Relaxed structures: NaSr2InBr6

One point defect at a time was put into NaSr2InBr6: Br vacancy (site 2 of 2); Sr vacancy (site 1 of 2). The perfect cell has 30 atoms. Its lattice was held, and the atoms relaxed.

NaSr2InBr6 (R3), relaxed in HSE06 (VASP):
{"group": "R3", "cell": {"a": 7.864, "c": 20.89}, "sites": [["Br", "9b", 0.0049, 0.3149, 0.397], ["Br", "9b", 0.027, 0.6289, 0.5671], ["In", "3a", 0, 0, 0.5109], ["Na", "3a", 0, 0, 0], ["Sr", "3a", 0, 0, 0.3072], ["Sr", "3a", 0, 0, 0.8006]]}

NaSr2InBr6 (R3), relaxed in PBEsol (GPAW):
{"group": "R3", "cell": {"a": 7.762, "c": 20.384}, "sites": [["Br", "9b", 0.0001, 0.3104, 0.3982], ["Br", "9b", 0.0292, 0.6354, 0.5671], ["In", "3a", 0, 0, 0.5088], ["Na", "3a", 0, 0, 0.0004], ["Sr", "3a", 0, 0, 0.306], ["Sr", "3a", 0, 0, 0.7997]]}

A neutral Br vacancy (site 2 of 2) in NaSr2InBr6 (R3), 30-atom cell, spin-polarized, relaxed in HSE06 (VASP):
29
Lattice="-7.8641 0 0 3.932 -6.8105 0 0 0 20.8901" pbc="T T T"
Br -5.208 -4.441 1.342
Br -1.496 -2.399 1.272
Br -5.159 -0.163 1.323
Sr -0.005 -4.592 2.836
In -3.893 -2.316 3.732
Br 1.412 -6.386 4.95
Br -2.25 -4.857 4.913
Br 0.941 -2.458 4.88
Sr -7.815 -0.049 6.55
Na 0.089 -4.538 6.97
Br -1.174 -2.236 8.293
Br -1.376 -6.752 8.392
Br -4.976 -4.658 8.409
Sr -3.791 -2.183 9.768
In -3.349 -6.033 10.966
Br -6.012 -2.659 11.82
Br -2.92 -0.284 11.97
Sr -0.069 -4.54 13.176
Na -4.126 -2.161 14.043
Br -1.497 -6.538 15.085
Br -1.316 -2.454 15.106
Br 2.29 -4.604 15.212
Sr -0.159 -0.045 16.663
In -0.13 -4.565 17.559
Br -3.165 -4.765 18.74
Br -6.57 -1.851 18.723
Br -2.383 -0.313 18.753
Sr -4.014 -2.324 20.339
Na -0.048 -0.056 20.855

A neutral Br vacancy (site 2 of 2) in NaSr2InBr6 (R3), 30-atom cell, spin-polarized, relaxed in PBEsol (GPAW):
29
Lattice="-7.7622 0 0 3.8811 -6.7223 0 0 0 20.3839" pbc="T T T"
Br -5.108 -4.378 1.336
Br -1.488 -2.346 1.265
Br -5.104 -0.193 1.32
Sr -0.007 -4.538 2.77
In -3.851 -2.288 3.588
Br 1.356 -6.347 4.847
Br -2.237 -4.755 4.824
Br 0.958 -2.441 4.779
Sr -7.723 -0.056 6.4
Na 0.071 -4.485 6.831
Br -1.09 -2.198 8.208
Br -1.393 -6.649 8.259
Br -4.969 -4.639 8.264
Sr -3.746 -2.184 9.554
In -3.414 -6.071 10.694
Br -6.024 -2.439 11.536
Br -2.772 -0.268 11.664
Sr -0.106 -4.47 12.761
Na -4.044 -2.156 13.698
Br -1.422 -6.438 14.715
Br 2.245 -4.545 14.78
Br -1.282 -2.455 14.754
Sr -0.143 -0.033 16.22
In -0.105 -4.504 17.053
Br -6.489 -1.846 18.238
Br -3.069 -4.705 18.26
Br -2.34 -0.265 18.293
Sr -3.951 -2.292 19.816
Na -0.04 -0.054 20.337

A neutral Br vacancy (site 2 of 2) in NaSr2InBr6 (R3), 30-atom cell, spin-polarized, relaxed in r2SCAN (VASP):
29
Lattice="-7.83 0 0 3.915 -6.781 0 0 0 20.676" pbc="T T T"
Br -5.16 -4.456 1.337
Br -1.469 -2.361 1.261
Br -5.178 -0.169 1.319
Sr -0.005 -4.579 2.794
In -3.876 -2.316 3.699
Br 0.947 -2.453 4.832
Br 1.404 -6.38 4.9
Br -2.243 -4.835 4.877
Sr -7.781 -0.061 6.505
Na 0.096 -4.533 6.884
Br -1.138 -2.265 8.244
Br -1.359 -6.703 8.334
Br -5.004 -4.645 8.338
Sr -3.769 -2.189 9.685
In -3.342 -6.007 10.859
Br -6.03 -2.562 11.703
Br -2.856 -0.28 11.855
Sr -0.102 -4.511 12.998
Na -4.107 -2.151 13.904
Br -1.46 -6.519 14.937
Br 2.273 -4.557 15.033
Br -1.344 -2.463 14.963
Sr -0.164 -0.04 16.459
In -0.124 -4.542 17.382
Br -3.15 -4.734 18.524
Br -6.528 -1.837 18.507
Br -2.37 -0.308 18.557
Sr -3.994 -2.314 20.137
Na -0.037 -0.054 20.61

A neutral Sr vacancy (site 1 of 2) in NaSr2InBr6 (R3), 30-atom cell, relaxed in HSE06 (VASP):
29
Lattice="-7.8641 0 0 3.932 -6.8105 0 0 0 20.8901" pbc="T T T"
Br -5.075 -4.379 1.182
Br -1.535 -2.205 1.182
Br -5.187 -0.226 1.182
Sr 0 -4.54 2.563
In -3.932 -2.27 3.585
Br 1.396 -6.311 4.728
Br -2.232 -4.864 4.728
Br 0.836 -2.446 4.728
Sr 0 0 6.34
Na 0 -4.54 6.815
Br -5.097 -4.647 8.275
Br -1.291 -2.091 8.275
Br -5.408 -0.073 8.275
Sr -3.932 -2.27 9.856
In 0 0 10.648
Br -2.626 -4.11 12.009
Br -6.178 -2.481 12.009
Br -2.992 -0.219 12.009
Sr 0 -4.54 13.494
Na -3.932 -2.27 14.21
Br -0.964 -6.482 15.696
Br 2.164 -4.404 15.696
Br -1.2 -2.735 15.696
In 0 -4.54 17.353
Br 1.211 -6.471 18.836
Br -2.277 -4.624 18.836
Br 1.066 -2.527 18.836
Sr -3.932 -2.27 20.095
Na 0 0 20.644

A neutral Sr vacancy (site 1 of 2) in NaSr2InBr6 (R3), 30-atom cell, relaxed in PBEsol (GPAW):
29
Lattice="-7.7622 0 0 3.8811 -6.7223 0 0 0 20.3839" pbc="T T T"
Br -4.966 -4.325 1.19
Br -1.534 -2.138 1.19
Br -5.144 -0.259 1.19
Sr 0 -4.482 2.467
In -3.881 -2.241 3.481
Br 1.354 -6.25 4.596
Br -2.208 -4.77 4.596
Br 0.854 -2.425 4.596
Sr 0 0 6.158
Na 0 -4.482 6.652
Br -5.049 -4.611 8.087
Br -1.244 -2.067 8.087
Br -5.35 -0.044 8.087
Sr -3.881 -2.241 9.603
In 0 0 10.341
Br -2.631 -4.088 11.716
Br -6.106 -2.4 11.716
Br -2.906 -0.234 11.716
Sr 0 -4.482 13.135
Na -3.881 -2.241 13.862
Br -0.984 -6.414 15.304
Br 2.166 -4.368 15.304
Br -1.182 -2.663 15.304
In 0 -4.482 16.934
Br 1.227 -6.384 18.424
Br -2.261 -4.593 18.424
Br 1.034 -2.468 18.424
Sr -3.881 -2.241 19.607
Na 0 0 20.129

A neutral Sr vacancy (site 1 of 2) in NaSr2InBr6 (R3), 30-atom cell, relaxed in r2SCAN (VASP):
29
Lattice="-7.83 0 0 3.915 -6.781 0 0 0 20.676" pbc="T T T"
Br -5.014 -4.379 1.185
Br -1.531 -2.153 1.185
Br -5.2 -0.249 1.185
Sr 0 -4.521 2.497
In -3.915 -2.26 3.573
Br 1.396 -6.28 4.66
Br -2.221 -4.85 4.66
Br 0.825 -2.433 4.66
Sr 0 0 6.272
Na 0 -4.521 6.717
Br -5.118 -4.623 8.185
Br -1.267 -2.121 8.185
Br -5.36 -0.037 8.185
Sr -3.915 -2.26 9.739
In 0 0 10.521
Br -2.633 -4.109 11.891
Br -6.157 -2.446 11.891
Br -2.955 -0.226 11.891
Sr 0 -4.521 13.346
Na -3.915 -2.26 14.069
Br -0.959 -6.486 15.539
Br 2.181 -4.369 15.539
Br -1.222 -2.707 15.539
In 0 -4.521 17.187
Br 1.246 -6.433 18.672
Br -2.279 -4.644 18.672
Br 1.033 -2.485 18.672
Sr -3.915 -2.26 19.884
Na 0 0 20.425
